Relaxed structures: ScCo4Zn

In ScCo4Zn, one Zn atom in 4 was replaced by Mg or Al. All runs used one cell of 24 atoms, in which the atoms and the lattice relaxed.

ScCo4Zn (F-43m), spin-polarized, relaxed in PBEsol:
{"group": "F-43m", "cell": {"a": 6.661}, "sites": [["Co", "16e", 0.1245, 0.1245, 0.3755], ["Sc", "4a", 0, 0, 0], ["Zn", "4d", 0.25, 0.25, 0.75]]}

ScCo4Zn (F-43m), spin-polarized, relaxed in HSE06:
{"group": "F-43m", "cell": {"a": 6.927}, "sites": [["Co", "16e", 0.128, 0.128, 0.372], ["Sc", "4a", 0, 0, 0], ["Zn", "4d", 0.25, 0.25, 0.75]]}

ScCo4Zn (F-43m), spin-polarized, relaxed in HISS:
{"group": "F-43m", "cell": {"a": 6.997}, "sites": [["Co", "16e", 0.1285, 0.1285, 0.3715], ["Sc", "4a", 0, 0, 0], ["Zn", "4d", 0.25, 0.25, 0.75]]}

Mg substituting for Zn in ScCo4Zn (F-43m), 1 in 4, spin-polarized, relaxed in r2SCAN:
{"group": "P-43m", "cell": {"a": 6.789}, "sites": [["Co", "4e", 0.1246, 0.1246, 0.1246], ["Co", "12i", 0.1227, 0.3739, 0.3739], ["Mg", "1b", 0.5, 0.5, 0.5], ["Sc", "4e", 0.2462, 0.2462, 0.7538], ["Zn", "3d", 0, 0, 0.5]]}

Mg substituting for Zn in ScCo4Zn (F-43m), 1 in 4, spin-polarized, relaxed in PBEsol:
{"group": "P-43m", "cell": {"a": 6.685}, "sites": [["Co", "4e", 0.1255, 0.1255, 0.1255], ["Co", "12i", 0.1228, 0.3733, 0.3733], ["Mg", "1b", 0.5, 0.5, 0.5], ["Sc", "4e", 0.2468, 0.2468, 0.7532], ["Zn", "3d", 0, 0, 0.5]]}

Mg substituting for Zn in ScCo4Zn (F-43m), 1 in 4, spin-polarized, relaxed in HSE06:
{"group": "P-43m", "cell": {"a": 6.928}, "sites": [["Co", "4e", 0.1222, 0.1222, 0.1222], ["Co", "12i", 0.1186, 0.3735, 0.3735], ["Mg", "1b", 0.5, 0.5, 0.5], ["Sc", "4e", 0.2445, 0.2445, 0.7555], ["Zn", "3d", 0, 0, 0.5]]}

Mg substituting for Zn in ScCo4Zn (F-43m), 1 in 4, spin-polarized, relaxed in HISS:
{"group": "P-43m", "cell": {"a": 7.022}, "sites": [["Co", "4e", 0.1208, 0.1208, 0.1208], ["Co", "12i", 0.1185, 0.3762, 0.3762], ["Mg", "1b", 0.5, 0.5, 0.5], ["Sc", "4e", 0.2451, 0.2451, 0.7549], ["Zn", "3d", 0, 0, 0.5]]}

Al substituting for Zn in ScCo4Zn (F-43m), 1 in 4, spin-polarized, relaxed in r2SCAN:
{"group": "P-43m", "cell": {"a": 6.766}, "sites": [["Al", "1b", 0.5, 0.5, 0.5], ["Co", "4e", 0.1248, 0.1248, 0.1248], ["Co", "12i", 0.1271, 0.3759, 0.3759], ["Sc", "4e", 0.2468, 0.2468, 0.7532], ["Zn", "3d", 0, 0, 0.5]]}

Al substituting for Zn in ScCo4Zn (F-43m), 1 in 4, spin-polarized, relaxed in PBEsol:
{"group": "P-43m", "cell": {"a": 6.653}, "sites": [["Al", "1b", 0.5, 0.5, 0.5], ["Co", "4e", 0.1258, 0.1258, 0.1258], ["Co", "12i", 0.1273, 0.3754, 0.3754], ["Sc", "4e", 0.2472, 0.2472, 0.7528], ["Zn", "3d", 0, 0, 0.5]]}

Al substituting for Zn in ScCo4Zn (F-43m), 1 in 4, spin-polarized, relaxed in HSE06:
{"group": "P-43m", "cell": {"a": 6.904}, "sites": [["Al", "1b", 0.5, 0.5, 0.5], ["Co", "4e", 0.1221, 0.1221, 0.1221], ["Co", "12i", 0.1222, 0.3755, 0.3755], ["Sc", "4e", 0.2463, 0.2463, 0.7537], ["Zn", "3d", 0, 0, 0.5]]}

Al substituting for Zn in ScCo4Zn (F-43m), 1 in 4, spin-polarized, relaxed in HISS:
{"group": "P-43m", "cell": {"a": 6.998}, "sites": [["Al", "1b", 0.5, 0.5, 0.5], ["Co", "4e", 0.1211, 0.1211, 0.1211], ["Co", "12i", 0.1222, 0.3783, 0.3783], ["Sc", "4e", 0.2476, 0.2476, 0.7524], ["Zn", "3d", 0, 0, 0.5]]}
